Computed properties of Ba2Pd2TeSe (C2/m)

This crystal was built from BaPdTe (P63/mmc) by replacing 50% of the Te by Se in an ordered pattern.

Method
Structure relaxed by r2SCAN in a DFT program. Relaxed separately: the hybrid HSE06, PBEsol and the machine-learned potential SevenNet-0.

Computing times, on virtual CPUs of a shared AMD EPYC server
Method | k-points | One run
r2SCAN | 6×6×6 | 3.9 min on 2 CPUs
PBEsol | 6×6×6 | 1.7 min on 2 CPUs
r2SCAN+SOC | 6×6×6 | 2 min on 8 CPUs
PBE0 | 4×4×4 | 2.2 min on 4 CPUs
HSE06 | 6×6×6 | 1.8 min on 16 CPUs
SevenNet-0 | n/a | under 1 s on 1 CPU
One run is the wall time to compute the 12-atom cell from scratch, at fixed geometry with those k-points, plus any analysis of its bands, orbitals and charges, which differs between methods. Semilocal runs correct the energies, forces and stresses of PBE0 for a coarse k-mesh, and a single run's time leaves them out.

Spin-orbit coupling is left out of the properties listed below, though the crystal holds Te.

Properties
Property | r2SCAN | HSE06 | PBEsol | SevenNet-0
Band gap (eV) | 0.11 | 0.55 | 0.00 | n/a
Formation energy (eV/atom) | −1.389 | −1.479 | −1.235 | −1.205
Volume per atom (Å³) | 27.55 | 27.44 | 26.35 | 28.56
Bulk modulus (GPa) | n/a | n/a | n/a | 54
Harmonic-mean electron mass (m_e) | n/a | 0.107 | n/a | n/a
Harmonic-mean hole mass (m_e) | n/a | 0.15 | n/a | n/a

The r2SCAN gap is so narrow that the bands may be crossed or inverted. PBE0 typically makes a semiconductor's gap 0.5 eV too wide. The hybrid PBE0 in a DFT program disagrees on the band gap, giving 1.19 eV.

Stability
At 0 K, r2SCAN finds no imaginary vibration at the zone centre. Its r2SCAN energy of mixing from BaPdTe and BaPdSe in the P63/mmc structure is +9 meV/atom.

Structure
Monoclinic, C2/m (No. 12), with a = 19.524 Å, b = 4.627 Å, c = 8.026 Å, β = 114.2°
Pd 4i (0.1260, 0, 0.784), 4i (0.6237, 0, 0.296)
Se 4i (0.1226, 0, 0.455)
Te 4i (0.3719, 0, 0.038)
Ba 4i (0.2528, 0, 0.269), 2a (0, 0, 0), 2d (0, 1/2, 1/2)